Monoclinic MoPO5 from first principles

The starting structure is Materials Project mp-1104182.

How was it computed?
VASP relaxed the cell in r2SCAN, with PBE PAW potentials (O, P, Mo_sv), a 520 eV cutoff, Gaussian smearing of 0.02 eV. A copy was also relaxed with PBEsol (VASP).

Computing times, on virtual CPUs of a shared Intel Xeon server
Method | k-points | One run
r2SCAN (VASP) | 5×5×4 | not given
r2SCAN (GPAW) | 5×5×4 | 29 min on 8 CPUs
PBEsol (VASP) | 5×5×4 | not given
SCAN0 (VASP) | 3×3×2 | not given
HSE06 (VASP) | 3×3×2 | not given
PBEsol+DMFT (w2dynamics) | 8×8×6 | not given
One run is the wall time to compute the 14-atom cell from scratch, at fixed geometry with those k-points, plus any analysis of its bands, orbitals and charges, which differs between methods. DMFT's k-points and times are for primitive cells, which can have fewer atoms, and one run covers its bands and all the iterations of its loop.

A machine-learned potential finds that this structure, once disturbed, distorts and gains at least 13 meV per atom. r2SCAN often misses the gap of magnetic compounds like this one. The formation energy's elemental references include orthorhombic P. The spins were started parallel, and another order may lie lower.

Where are the atoms?
The crystal is monoclinic (C2/c). Its primitive cell in POSCAR format:
MoPO5
1.0
3.689 -3.681 -0.0852
3.689 3.681 -0.0852
-3.6324 0 6.4424
O P Mo
10 2 2
Direct
0.5573 0.54 0.5495
0.54 0.5573 0.0495
0.8763 0.3774 0.8192
0.3774 0.8763 0.3192
0.0321 0.4104 0.2222
0.4104 0.0321 0.7222
0.0651 0.5662 0.6252
0.5662 0.0651 0.1252
0.9025 0.8852 0.8948
0.8852 0.9025 0.3948
0.8487 0.5938 0.7222
0.5938 0.8487 0.2222
0.7212 0.2212 0.9722
0.2212 0.7212 0.4722

What is known of its stability?
At 0 K, PBEsol finds no imaginary vibration at the zone centre, though the machine-learned potential MACE-MPA-0 finds it unstable, with imaginary vibration at the zone centre (down to 153i cm⁻¹).

What does the calculation predict?
Formation energy (eV/atom): r2SCAN gives −2.264, PBEsol gives −2.143
Spin moment per atom (μB): r2SCAN gives 0.14, PBEsol gives 0.14
Volume per atom (Å³): r2SCAN gives 12.34, PBEsol gives 12.59
Highest TO phonon at Γ (cm⁻¹): PBEsol gives 1044

It has no band gap in r2SCAN. Dynamical mean-field theory (PBEsol+DMFT in w2dynamics; U = 3.7 eV and J = 0.53 eV on Mo d; a static U of 8 eV on O p and 2 eV on P p) describes the paramagnet at 600 K. Such results depend on U and J, and some true Mott insulators stay metals. The paramagnet is a metal whose quasiparticles are damped, so its mass enhancement is rough. It has a mass enhancement of 1.9 and unscreened d moments of up to 0.7 μB.

What has been measured?
A sample of this composition has been made, with a cell that fits P4/n (Yang et al., 2017).